Relaxed structures: Ga3AlP4

In Ga3AlP4, one P atom in 16 (next to 4 Ga) was replaced by Si or As. All runs used one cell of 32 atoms, in which the atoms and the lattice relaxed.

Si substituting for P (next to 4 Ga) in Ga3AlP4 (P-4m2), 1 in 16, spin-polarized, relaxed in PBEsol (VASP):
32
Lattice="0 7.6821 0 -7.6848 0 0 3.8424 3.841 10.9966" pbc="T T T"
Ga -3.842 3.842 0.009
Ga -3.842 7.681 0.009
P -3.842 1.921 1.379
Si 0 1.921 1.369
P -3.842 5.762 1.37
P 0 5.762 1.361
Ga -5.763 5.762 2.732
Ga -1.922 5.762 2.732
Ga -5.762 1.921 2.786
Ga -1.923 1.921 2.786
P -5.744 3.858 4.131
P -1.94 3.858 4.131
P -5.744 7.665 4.131
P -1.94 7.665 4.131
Al -3.842 3.862 5.529
Al 0 3.856 5.483
Al -3.842 7.661 5.529
Al 0 7.667 5.483
P 0 9.603 6.83
P -3.842 5.762 6.928
P 0 5.762 6.884
P -3.842 9.603 6.88
Ga -1.899 9.603 8.221
Ga 1.899 9.603 8.221
Ga -1.909 5.762 8.272
Ga 1.909 5.762 8.272
P -1.907 3.821 9.613
P 1.907 3.821 9.613
P -1.907 7.703 9.613
P 1.907 7.703 9.613
Ga -3.842 3.838 10.953
Ga -3.842 7.685 10.953

As substituting for P (next to 4 Ga) in Ga3AlP4 (P-4m2), 1 in 16, relaxed in PBEsol (VASP):
32
Lattice="0 7.7275 0 -7.7279 0 0 3.8639 3.8638 10.8982" pbc="T T T"
Ga -3.864 3.867 0.003
Ga -3.864 7.724 0.003
P -3.864 1.932 1.358
As 0 1.932 1.358
P -3.864 5.796 1.358
P 0 5.796 1.358
Ga -5.792 5.796 2.714
Ga -1.936 5.796 2.714
Ga -5.75 1.932 2.757
Ga -1.978 1.932 2.757
P -5.785 3.876 4.093
P -1.942 3.876 4.093
P -5.785 7.715 4.093
P -1.942 7.715 4.093
Al 0 3.87 5.443
Al 0 7.721 5.443
Al -3.864 3.876 5.468
Al -3.864 7.715 5.468
P -3.864 5.796 6.843
P 0 5.796 6.819
P -3.864 9.659 6.818
P 0 9.659 6.792
Ga -1.927 5.796 8.188
Ga 1.927 5.796 8.188
Ga -1.919 9.659 8.162
Ga 1.919 9.659 8.162
P -1.92 3.853 9.528
P 1.92 3.853 9.528
P -1.92 7.738 9.528
P 1.92 7.738 9.528
Ga -3.864 7.773 10.858
Ga -3.864 11.545 10.858
